Relaxed structures: SrMg2Sb2

One point defect at a time was put into SrMg2Sb2: Sb-on-Mg antisite; Sr-on-Mg antisite; Sr vacancy. The perfect cell has 30 atoms. Its lattice was held, and the atoms relaxed.

A neutral Sb-on-Mg antisite in SrMg2Sb2 (P-3m1), 30-atom cell, spin-polarized, relaxed in PBE (VASP):
{"group": "P31m", "cell": {"a": 8.228, "c": 15.765}, "sites": [["Mg", "1a", 0, 0, 0.6826], ["Mg", "2b", "1/3", "2/3", 0.1932], ["Mg", "2b", "1/3", "2/3", 0.6871], ["Mg", "3c", 0, 0.6639, 0.813], ["Mg", "3c", 0, 0.6712, 0.316], ["Sb", "1a", 0, 0, 0.1624], ["Sb", "1a", 0, 0, 0.381], ["Sb", "1a", 0, 0, 0.8674], ["Sb", "2b", "1/3", "2/3", 0.3745], ["Sb", "2b", "1/3", "2/3", 0.8729], ["Sb", "3c", 0, 0.6419, 0.1273], ["Sb", "3c", 0, 0.6651, 0.629], ["Sr", "3c", 0, 0.3219, 0.9965], ["Sr", "3c", 0, 0.3334, 0.5018]]}

A neutral Sr-on-Mg antisite in SrMg2Sb2 (P-3m1), 30-atom cell, relaxed in PBE (VASP):
{"group": "P31m", "cell": {"a": 8.228, "c": 15.765}, "sites": [["Mg", "1a", 0, 0, 0.685], ["Mg", "2b", "1/3", "2/3", 0.1873], ["Mg", "2b", "1/3", "2/3", 0.6864], ["Mg", "3c", 0, 0.6602, 0.3157], ["Mg", "3c", 0, 0.6657, 0.8129], ["Sb", "1a", 0, 0, 0.3812], ["Sb", "1a", 0, 0, 0.8703], ["Sb", "2b", "1/3", "2/3", 0.3742], ["Sb", "2b", "1/3", "2/3", 0.8708], ["Sb", "3c", 0, 0.6413, 0.125], ["Sb", "3c", 0, 0.6662, 0.6289], ["Sr", "1a", 0, 0, 0.1834], ["Sr", "3c", 0, 0.3311, 0.9962], ["Sr", "3c", 0, 0.3344, 0.5023]]}

A neutral Sr vacancy in SrMg2Sb2 (P-3m1), 30-atom cell, relaxed in PBE (VASP):
{"group": "P-31m", "cell": {"a": 8.228, "c": 15.765}, "sites": [["Mg", "6k", 0, 0.3315, 0.8185], ["Mg", "6k", 0, 0.3368, 0.3113], ["Sb", "6k", 0, 0.3313, 0.6281], ["Sb", "6k", 0, 0.3337, 0.1274], ["Sr", "1b", 0, 0, 0.5], ["Sr", "2c", "1/3", "2/3", 0], ["Sr", "2d", "1/3", "2/3", 0.5]]}
